Relaxed structures: CaPd6As4

One point defect at a time was put into CaPd6As4: As vacancy (6-fold site); Pd vacancy (11-fold site). The perfect cell has 33 atoms. Its lattice was held, and the atoms relaxed.

CaPd6As4 (P-6m2), relaxed in r2SCAN:
{"group": "P-6m2", "cell": {"a": 7.396, "c": 3.925}, "sites": [["As", "1c", "1/3", "2/3", 0], ["As", "3k", 0.3702, 0.1851, 0.5], ["Ca", "1a", 0, 0, 0], ["Pd", "3j", 0.5372, 0.0745, 0], ["Pd", "3k", 0.1984, 0.3967, 0.5]]}

CaPd6As4 (P-6m2), relaxed in PBEsol:
{"group": "P-6m2", "cell": {"a": 7.312, "c": 3.917}, "sites": [["As", "1c", "1/3", "2/3", 0], ["As", "3k", 0.3739, 0.1869, 0.5], ["Ca", "1a", 0, 0, 0], ["Pd", "3j", 0.5365, 0.0729, 0], ["Pd", "3k", 0.1993, 0.3985, 0.5]]}

A neutral As vacancy (6-fold site) in CaPd6As4 (P-6m2), 33-atom cell, relaxed in r2SCAN:
32
Lattice="-7.3961 0 -3.925 3.698 6.4052 -3.925 3.698 -6.4052 -3.925" pbc="T T T"
Pd -1.401 -3.491 -7.906
Pd 1.444 -3.374 -7.887
As 3.647 -2.106 -7.85
Ca 0.055 -0.032 -7.85
Pd -2.279 2.975 -7.868
As -3.683 -2.201 -7.838
Pd 3.644 0.437 -7.813
Pd 2.323 2.959 -7.794
Pd -1.48 5.141 -5.995
As -1.485 -5.218 -5.898
Pd 3.679 -3.774 -5.929
As 0.079 -2.51 -5.877
Pd -5.193 -1.272 -5.888
Pd -2.144 -1.341 -5.929
Pd 5.215 -1.216 -5.88
As -2.073 1.141 -5.895
As -5.421 1.203 -5.923
As 2.025 1.17 -5.852
As 5.371 1.225 -5.88
Pd -0.037 2.497 -5.895
As -3.699 4.066 -5.923
As 3.643 4.093 -5.852
Pd -3.608 -3.878 -5.846
Pd 2.204 -1.289 -5.78
Pd 1.41 5.107 -5.846
Ca 3.608 -6.285 -3.976
Pd -3.664 0.434 -3.958
Pd 1.49 -3.449 -3.892
As -3.633 -2.116 -3.937
Ca -0.149 0.018 -3.874
Pd 3.68 0.486 -3.907
Pd 2.204 2.998 -3.925

A neutral As vacancy (6-fold site) in CaPd6As4 (P-6m2), 33-atom cell, relaxed in PBEsol:
32
Lattice="-7.3117 0 -3.9172 3.6558 6.3321 -3.9172 3.6558 -6.3321 -3.9172" pbc="T T T"
Pd -1.41 -3.434 -7.894
Pd 1.427 -3.35 -7.866
As -3.645 -2.172 -7.829
As 3.611 -2.085 -7.834
Ca 0.048 -0.028 -7.834
Pd 3.615 0.439 -7.803
Pd -3.668 0.462 -7.82
Pd -2.234 2.945 -7.849
Pd 2.269 2.938 -7.775
Pd -1.453 5.081 -5.959
As -1.448 -5.138 -5.884
Pd 3.625 -3.748 -5.915
As 0.07 -2.509 -5.867
Pd -5.115 -1.268 -5.876
Pd -2.131 -1.325 -5.916
Pd 5.141 -1.219 -5.872
As -2.064 1.146 -5.882
As -5.329 1.194 -5.906
As 5.287 1.214 -5.869
Pd -0.029 2.49 -5.88
As -3.654 3.994 -5.908
Pd -3.574 -3.825 -5.836
Pd 2.184 -1.282 -5.793
As 2.025 1.167 -5.844
As 3.613 4.019 -5.845
Pd 1.402 5.066 -5.837
Ca 3.568 -6.22 -3.969
Pd -3.634 0.438 -3.951
Pd 1.46 -3.404 -3.884
As -3.598 -2.09 -3.923
Ca -0.141 0.02 -3.865
Pd 2.179 2.964 -3.917

A neutral Pd vacancy (11-fold site) in CaPd6As4 (P-6m2), 33-atom cell, relaxed in r2SCAN:
32
Lattice="-7.3961 0 -3.925 3.698 6.4052 -3.925 3.698 -6.4052 -3.925" pbc="T T T"
As -3.6 -2.192 -7.85
Pd -3.657 0.458 -7.856
Pd -2.253 2.997 -7.866
Pd 1.317 -3.43 -7.841
As 3.668 -2.143 -7.844
Ca 0.001 -0.033 -7.836
Pd 3.674 0.453 -7.834
Pd -5.192 -1.266 -5.988
As -1.632 -5.233 -5.891
As 1.628 -5.199 -5.895
Pd -3.694 -3.857 -5.86
Pd 3.709 -3.855 -5.924
As 0.018 -2.393 -5.881
Pd -2.203 -1.285 -5.851
Pd 5.192 -1.277 -5.915
As -5.315 1.181 -5.894
As -2.08 1.189 -5.88
As 2.045 1.186 -5.884
As 5.353 1.18 -5.888
Pd -0.008 2.553 -5.883
As -3.68 4.03 -5.884
As 3.693 4.041 -5.891
Pd -1.49 5.13 -5.888
Pd 1.484 5.135 -5.892
Pd 2.199 -1.276 -5.787
Pd -1.42 -3.452 -3.949
Pd 1.473 -3.467 -3.919
As -3.706 -2.105 -3.931
Ca -7.367 0.016 -3.939
Ca -0.014 0.008 -3.925
Pd -3.767 0.574 -3.934
Pd 2.279 2.956 -3.901

A neutral Pd vacancy (11-fold site) in CaPd6As4 (P-6m2), 33-atom cell, relaxed in PBEsol:
32
Lattice="-7.3117 0 -3.9172 3.6558 6.3321 -3.9172 3.6558 -6.3321 -3.9172" pbc="T T T"
Pd 1.348 -3.392 -7.827
As -3.538 -2.179 -7.834
As 3.623 -2.119 -7.832
Ca 0.009 -0.023 -7.826
Pd -3.622 0.441 -7.839
Pd 3.625 0.442 -7.827
Pd -2.226 2.972 -7.842
Pd -5.117 -1.247 -5.966
As -1.594 -5.142 -5.896
As 1.592 -5.133 -5.879
Pd 3.663 -3.803 -5.909
As 0.003 -2.402 -5.883
Pd 5.113 -1.261 -5.91
As -5.23 1.198 -5.868
As -2.07 1.188 -5.873
As 2.042 1.177 -5.869
As 5.26 1.185 -5.876
Pd -0.006 2.531 -5.877
As -3.656 3.952 -5.856
As 3.658 3.976 -5.882
Pd -1.478 5.075 -5.876
Pd 1.461 5.072 -5.875
Pd -3.663 -3.798 -5.841
Pd -2.186 -1.27 -5.842
Pd 2.177 -1.277 -5.785
Pd -1.421 -3.405 -3.931
Pd 1.463 -3.415 -3.912
As -3.665 -2.077 -3.919
Ca -7.287 0.004 -3.925
Ca -0.005 0.003 -3.917
Pd -3.701 0.529 -3.924
Pd 2.238 2.934 -3.904
